Relaxed structures: Hg3ZnTe4

In Hg3ZnTe4, every Te atom was replaced by S or Se. Each began in the structure of Hg3ZnTe4, and the atoms and the lattice relaxed within its symmetry.

Hg3ZnTe4 (R3m), relaxed in vdW-DF-cx (VASP):
{"group": "R3m", "cell": {"a": 4.546, "c": 44.683}, "sites": [["Hg", "3a", 0, 0, 0.502], ["Hg", "3a", 0, 0, 0.7496], ["Hg", "3a", 0, 0, 0.997], ["Te", "3a", 0, 0, 0.1914], ["Te", "3a", 0, 0, 0.4391], ["Te", "3a", 0, 0, 0.6866], ["Te", "3a", 0, 0, 0.9337], ["Zn", "3a", 0, 0, 0.2505]]}

Hg3ZnTe4 (R3m), relaxed in vdW-DF3-opt2 (Quantum ESPRESSO):
{"group": "R3m", "cell": {"a": 4.577, "c": 45.014}, "sites": [["Hg", "3a", 0, 0, 0.5021], ["Hg", "3a", 0, 0, 0.7496], ["Hg", "3a", 0, 0, 0.9969], ["Te", "3a", 0, 0, 0.1915], ["Te", "3a", 0, 0, 0.4392], ["Te", "3a", 0, 0, 0.6866], ["Te", "3a", 0, 0, 0.9336], ["Zn", "3a", 0, 0, 0.2505]]}

Hg3ZnTe4 (R3m), relaxed in HISS (our DFT code):
{"group": "R3m", "cell": {"a": 4.535, "c": 44.475}, "sites": [["Hg", "3a", 0, 0, 0.0025], ["Hg", "3a", 0, 0, 0.2502], ["Hg", "3a", 0, 0, 0.4981], ["Te", "3a", 0, 0, 0.0658], ["Te", "3a", 0, 0, 0.3133], ["Te", "3a", 0, 0, 0.5612], ["Te", "3a", 0, 0, 0.8091], ["Zn", "3a", 0, 0, 0.7496]]}

Hg3ZnTe4 (R3m), relaxed in PBEsol+D3(BJ) (SIESTA):
{"group": "R3m", "cell": {"a": 4.525, "c": 44.339}, "sites": [["Hg", "3a", 0, 0, 0.0031], ["Hg", "3a", 0, 0, 0.2503], ["Hg", "3a", 0, 0, 0.4978], ["Te", "3a", 0, 0, 0.0663], ["Te", "3a", 0, 0, 0.3135], ["Te", "3a", 0, 0, 0.561], ["Te", "3a", 0, 0, 0.8088], ["Zn", "3a", 0, 0, 0.7492]]}

Hg3ZnS4 (R3m), relaxed in vdW-DF-cx (VASP):
{"group": "R3m", "cell": {"a": 4.068, "c": 40.481}, "sites": [["Hg", "3a", 0, 0, 0.5024], ["Hg", "3a", 0, 0, 0.7491], ["Hg", "3a", 0, 0, 0.9954], ["S", "3a", 0, 0, 0.1931], ["S", "3a", 0, 0, 0.4401], ["S", "3a", 0, 0, 0.6867], ["S", "3a", 0, 0, 0.9327], ["Zn", "3a", 0, 0, 0.2504]]}

Hg3ZnS4 (R3m), relaxed in vdW-DF3-opt2 (Quantum ESPRESSO):
{"group": "R3m", "cell": {"a": 4.086, "c": 40.667}, "sites": [["Hg", "3a", 0, 0, 0.0046], ["Hg", "3a", 0, 0, 0.2509], ["Hg", "3a", 0, 0, 0.4976], ["S", "3a", 0, 0, 0.0674], ["S", "3a", 0, 0, 0.3133], ["S", "3a", 0, 0, 0.5598], ["S", "3a", 0, 0, 0.8068], ["Zn", "3a", 0, 0, 0.7497]]}

Hg3ZnS4 (R3m), relaxed in HISS (our DFT code):
{"group": "R3m", "cell": {"a": 4.062, "c": 40.139}, "sites": [["Hg", "3a", 0, 0, 0.0038], ["Hg", "3a", 0, 0, 0.2506], ["Hg", "3a", 0, 0, 0.4976], ["S", "3a", 0, 0, 0.0668], ["S", "3a", 0, 0, 0.3133], ["S", "3a", 0, 0, 0.5603], ["S", "3a", 0, 0, 0.8077], ["Zn", "3a", 0, 0, 0.7498]]}

Hg3ZnS4 (R3m), relaxed in PBEsol+D3(BJ) (SIESTA):
{"group": "R3m", "cell": {"a": 4.039, "c": 40.119}, "sites": [["Hg", "3a", 0, 0, 0.5026], ["Hg", "3a", 0, 0, 0.7491], ["Hg", "3a", 0, 0, 0.9955], ["S", "3a", 0, 0, 0.1929], ["S", "3a", 0, 0, 0.44], ["S", "3a", 0, 0, 0.6866], ["S", "3a", 0, 0, 0.9327], ["Zn", "3a", 0, 0, 0.2506]]}

Hg3ZnSe4 (R3m), relaxed in vdW-DF3-opt2 (Quantum ESPRESSO):
{"group": "R3m", "cell": {"a": 4.283, "c": 42.375}, "sites": [["Hg", "3a", 0, 0, 0.004], ["Hg", "3a", 0, 0, 0.2507], ["Hg", "3a", 0, 0, 0.4976], ["Se", "3a", 0, 0, 0.0671], ["Se", "3a", 0, 0, 0.3134], ["Se", "3a", 0, 0, 0.5603], ["Se", "3a", 0, 0, 0.8074], ["Zn", "3a", 0, 0, 0.7495]]}

Hg3ZnSe4 (R3m), relaxed in HSE06 (our DFT code):
{"group": "R3m", "cell": {"a": 4.281, "c": 42.092}, "sites": [["Hg", "3a", 0, 0, 0.5023], ["Hg", "3a", 0, 0, 0.7496], ["Hg", "3a", 0, 0, 0.9966], ["Se", "3a", 0, 0, 0.1918], ["Se", "3a", 0, 0, 0.4393], ["Se", "3a", 0, 0, 0.6866], ["Se", "3a", 0, 0, 0.9334], ["Zn", "3a", 0, 0, 0.2504]]}
